Relaxed structures: SbTe2

In SbTe2, every Sb atom was replaced by As or Bi. Each began in the structure of SbTe2, and the atoms and the lattice relaxed within its symmetry.

AsTe2 (C2/m), relaxed in r2SCAN+D3(BJ):
{"group": "C2/m", "cell": {"a": 17.381, "b": 4.124, "c": 13.033, "beta": 127.43}, "sites": [["As", "4i", 0.1301, 0, 0.433], ["As", "4i", 0.1906, 0, 0.0637], ["Te", "4i", 0.0373, 0.5, 0.9318], ["Te", "4i", 0.0985, 0.5, 0.5627], ["Te", "4i", 0.1627, 0, 0.8423], ["Te", "4i", 0.1956, 0.5, 0.3437]]}

AsTe2 (C2/m), relaxed in rVV10:
{"group": "C2/m", "cell": {"a": 17.715, "b": 4.211, "c": 13.247, "beta": 127.92}, "sites": [["As", "4i", 0.1296, 0, 0.4327], ["As", "4i", 0.1923, 0, 0.0654], ["Te", "4i", 0.0385, 0.5, 0.9329], ["Te", "4i", 0.0995, 0.5, 0.5641], ["Te", "4i", 0.1596, 0, 0.8386], ["Te", "4i", 0.1933, 0.5, 0.3406]]}

AsTe2 (C2/m), held on the lattice of SbTe2, relaxed in r2SCAN+D3(BJ):
{"group": "C2/m", "cell": {"a": 18.011, "b": 4.332, "c": 13.186, "beta": 127.41}, "sites": [["As", "4i", 0.1343, 0, 0.4348], ["As", "4i", 0.1909, 0, 0.0608], ["Te", "4i", 0.0408, 0.5, 0.9375], ["Te", "4i", 0.0952, 0.5, 0.5548], ["Te", "4i", 0.1691, 0, 0.8458], ["Te", "4i", 0.1968, 0.5, 0.3469]]}

AsTe2 (C2/m), held on the lattice of SbTe2, relaxed in rVV10:
{"group": "C2/m", "cell": {"a": 18.345, "b": 4.413, "c": 13.32, "beta": 128.03}, "sites": [["As", "4i", 0.1335, 0, 0.4339], ["As", "4i", 0.1922, 0, 0.0624], ["Te", "4i", 0.041, 0.5, 0.9371], ["Te", "4i", 0.0962, 0.5, 0.5565], ["Te", "4i", 0.1661, 0, 0.8409], ["Te", "4i", 0.1941, 0.5, 0.3426]]}
